Relaxed structures: Pt5InAs

In Pt5InAs, every In atom was replaced by Zn, Cd or Tl. Each began in the structure of Pt5InAs, and the atoms and the lattice relaxed within its symmetry.

Pt5ZnAs (P4/mmm), relaxed in PBE (GPAW):
{"group": "P4/mmm", "cell": {"a": 3.958, "c": 7.185}, "sites": [["As", "1b", 0, 0, 0.5], ["Pt", "1a", 0, 0, 0], ["Pt", "4i", 0, 0.5, 0.2755], ["Zn", "1c", 0.5, 0.5, 0]]}

Pt5CdAs (P4/mmm), relaxed in PBE (GPAW):
{"group": "P4/mmm", "cell": {"a": 4.015, "c": 7.286}, "sites": [["As", "1b", 0, 0, 0.5], ["Cd", "1c", 0.5, 0.5, 0], ["Pt", "1a", 0, 0, 0], ["Pt", "4i", 0, 0.5, 0.2854]]}

Pt5TlAs (P4/mmm), relaxed in PBE (GPAW):
{"group": "P4/mmm", "cell": {"a": 4.072, "c": 7.247}, "sites": [["As", "1b", 0, 0, 0.5], ["Pt", "1a", 0, 0, 0], ["Pt", "4i", 0, 0.5, 0.2903], ["Tl", "1c", 0.5, 0.5, 0]]}

Pt5CdAs (P4/mmm), held on the lattice of Pt5InAs, relaxed in PBE (GPAW):
{"group": "P4/mmm", "cell": {"a": 4.06, "c": 7.152}, "sites": [["As", "1b", 0, 0, 0.5], ["Cd", "1c", 0.5, 0.5, 0], ["Pt", "1a", 0, 0, 0], ["Pt", "4i", 0, 0.5, 0.2855]]}
